Relaxed structures: YSc2N3

One point defect at a time was put into YSc2N3: N vacancy (next to 5 Sc and 1 Y); Y vacancy. The perfect cell has 24 atoms. Its lattice was held, and the atoms relaxed.

YSc2N3 (P21/m), relaxed in r2SCAN:
{"group": "P2_1/m", "cell": {"a": 5.694, "b": 3.278, "c": 8.027, "beta": 90.0}, "sites": [["N", "2e", 0.0941, 0.25, 0.1584], ["N", "2e", 0.265, 0.75, 0.4961], ["N", "2e", 0.425, 0.25, 0.8379], ["Sc", "2e", 0.2564, 0.75, 0.0045], ["Sc", "2e", 0.4186, 0.25, 0.3322], ["Y", "2e", 0.0849, 0.25, 0.672]]}

YSc2N3 (P21/m), relaxed in PBEsol:
{"group": "P2_1/m", "cell": {"a": 5.65, "b": 3.254, "c": 7.967, "beta": 90.0}, "sites": [["N", "2e", 0.0939, 0.25, 0.158], ["N", "2e", 0.2651, 0.75, 0.4961], ["N", "2e", 0.4251, 0.25, 0.8379], ["Sc", "2e", 0.2558, 0.75, 0.0035], ["Sc", "2e", 0.4185, 0.25, 0.3315], ["Y", "2e", 0.0849, 0.25, 0.6715]]}

A neutral N vacancy (next to 5 Sc and 1 Y) in YSc2N3 (P21/m), 24-atom cell, relaxed in r2SCAN:
23
Lattice="0 -6.5557 0 5.6944 -3.2779 0.0002 0.0003 3.2779 8.0267" pbc="T T T"
Sc 4.229 -2.458 0.041
N 5.154 -7.373 1.27
N 5.154 -4.1 1.27
N 2.416 -2.458 1.302
Y 0.469 -5.736 2.65
Y 0.48 -2.458 2.628
Sc 3.339 -4.031 2.724
Sc 3.339 -0.886 2.724
N 4.168 -5.736 3.975
N 1.516 -4.109 4.041
N 4.206 -2.458 3.955
N 1.516 -0.808 4.041
Sc 2.395 -5.736 5.317
Y 5.211 -4.112 5.385
Sc 2.37 -2.458 5.414
Y 5.211 -0.805 5.385
N 3.271 -4.081 6.739
N 3.271 -0.836 6.739
N 0.55 -2.458 6.765
N 0.504 0.819 6.78
Sc 1.423 -0.758 7.948
Sc 1.423 2.397 7.948
Sc 4.302 -2.458 8.008

A neutral N vacancy (next to 5 Sc and 1 Y) in YSc2N3 (P21/m), 24-atom cell, relaxed in PBEsol:
23
Lattice="0 -6.5086 0 5.6499 -3.2543 0 0 3.2543 7.9669" pbc="T T T"
Sc 4.199 -2.441 0.034
N 5.114 -7.32 1.258
N 5.114 -4.07 1.258
N 2.397 -2.441 1.292
Y 0.467 -5.695 2.632
Y 0.475 -2.441 2.611
Sc 3.313 -4.002 2.699
Sc 3.313 -0.879 2.699
N 4.133 -5.695 3.943
N 4.174 -2.441 3.922
N 1.505 -4.079 4.012
N 1.505 -0.802 4.012
Sc 2.375 -5.695 5.283
Y 5.17 -4.082 5.342
Y 5.17 -0.799 5.342
Sc 2.351 -2.441 5.375
N 3.245 -4.051 6.69
N 0.545 -2.441 6.717
N 3.245 -0.831 6.69
N 0.499 0.814 6.732
Sc 4.267 -2.441 7.943
Sc 1.408 -0.753 7.896
Sc 1.408 2.38 7.896

A neutral Y vacancy in YSc2N3 (P21/m), 24-atom cell, relaxed in r2SCAN:
23
Lattice="0 -6.5557 0 5.6944 -3.2779 0.0002 0.0003 3.2779 8.0267" pbc="T T T"
Sc 1.447 -7.375 0.01
N 5.189 -7.375 1.232
N 2.407 -5.728 1.297
N 5.147 -4.097 1.317
N 2.407 -2.467 1.297
Sc 3.314 -7.375 2.623
Sc 3.326 -4.097 2.686
Y 0.457 -2.428 2.721
Y 0.457 0.789 2.721
N 4.107 -5.81 3.883
N 4.107 -2.385 3.883
N 1.632 -0.819 3.993
N 1.505 -4.097 4.07
Sc 2.413 -5.73 5.363
Sc 2.413 -2.465 5.363
Y 5.222 -0.819 5.401
N 3.284 -0.819 6.702
N 3.213 -4.097 6.801
N 0.568 -2.536 6.847
N 0.568 0.897 6.847
Sc 1.395 -0.819 7.94
Sc 4.274 -5.693 7.982
Sc 4.274 -2.502 7.982

A neutral Y vacancy in YSc2N3 (P21/m), 24-atom cell, relaxed in PBEsol:
23
Lattice="0 -6.5086 0 5.6499 -3.2543 0 0 3.2543 7.9669" pbc="T T T"
Sc 1.435 -7.322 0.012
N 5.152 -7.322 1.22
N 2.388 -5.683 1.286
N 5.105 -4.068 1.305
N 2.388 -2.453 1.286
Sc 3.288 -7.322 2.604
Sc 3.299 -4.068 2.661
Y 0.454 -2.411 2.7
Y 0.454 0.784 2.7
N 4.076 -5.768 3.856
N 4.076 -2.368 3.856
N 1.495 -4.068 4.041
N 1.617 -0.814 3.965
Sc 2.391 -5.689 5.327
Sc 2.391 -2.447 5.327
Y 5.18 -0.814 5.357
N 3.19 -4.068 6.749
N 3.257 -0.814 6.653
N 0.563 -2.517 6.792
N 0.563 0.89 6.792
Sc 4.241 -5.654 7.92
Sc 4.241 -2.482 7.92
Sc 1.386 -0.814 7.891
